Cu7P (Fm-3m)

The starting structure is a calculated one from the Alexandria database (agm003261500).

Method
Our DFT code relaxed the cell in r2SCAN, with our DFT code's soft PAW datasets, plane waves to 500 eV, Gaussian smearing of 0.1 eV. That geometry also served for the hybrid HSE06 (our DFT code). A copy was also relaxed with PBEsol (our DFT code).

Computing times, on virtual CPUs of a shared AMD EPYC server
Method | k-points | One run
r2SCAN (our DFT code) | 9×9×9 | 32 s on 1 CPU
r2SCAN (GPAW) | 9×9×9 | not given
PBEsol (our DFT code) | 9×9×9 | 14 s on 1 CPU
MN15-L (VASP) | 9×9×9 | not given
MS2 (GPAW) | 9×9×9 | not given
HSE06 (our DFT code) | 7×7×7 | 22 s on 6 CPUs
HSE12 (our DFT code) | 7×7×7 | 45 s on 6 CPUs
RPA@r2SCAN (VASP) | n/a | not given
One run is the wall time to compute the 8-atom cell from scratch, at fixed geometry with those k-points, plus any analysis of its bands, orbitals and charges, which differs between methods. The RPA's time for a cell covers about twenty starts of its program, on the primitive cell and several k-meshes, which count as one run.

The formation energy's elemental references include orthorhombic P. HSE06 tends to make a metal's bands too wide and its moments too large, so a GGA is often nearer to measurement. The density of states is a broadened average over interpolated bands, and can be 20% or more from the value at the Fermi level itself.

Structure
The crystal is cubic (Fm-3m). Its primitive cell in extended XYZ format, in Å:
8
Lattice="0 3.5924 3.5924 3.5924 0 3.5924 3.5924 3.5924 0" pbc="T T T"
P 3.592 3.592 3.592
Cu 0 0 0
Cu 0 1.796 1.796
Cu 1.796 3.592 1.796
Cu 3.592 1.796 1.796
Cu 1.796 0 1.796
Cu 1.796 1.796 3.592
Cu 1.796 1.796 0

Properties
Formation energy (eV/atom): r2SCAN gives 0.032, PBEsol gives 0.004
Volume per atom (Å³): r2SCAN gives 11.59, PBEsol gives 11.43
Bulk modulus (GPa): PBEsol gives 162
Density of states at E_F (states/eV per atom): r2SCAN gives 0.29, HSE06 gives 0.19, PBEsol gives 0.32
Highest phonon at Γ (cm⁻¹): PBEsol gives 266

It has no band gap in r2SCAN. It has none in HSE06 or HSE12 either. The tight-binding model GFN1-xTB disagrees on the volume per atom, giving 13.66 Å³. BLYP in the program VASP disagrees on the volume per atom, giving 13.00 Å³.

Stability
At 0 K, PBEsol finds no imaginary vibration at the zone centre. In r2SCAN it is unstable against its elements. The RPA's numerical error is about 5 meV per atom in a crystal with a clear gap and 15 in one without, or at times three times that, so it doesn't resolve smaller differences. In RPA@r2SCAN (VASP), at the r2SCAN geometry, this crystal's formation energy from the elements is 0.019 eV/atom.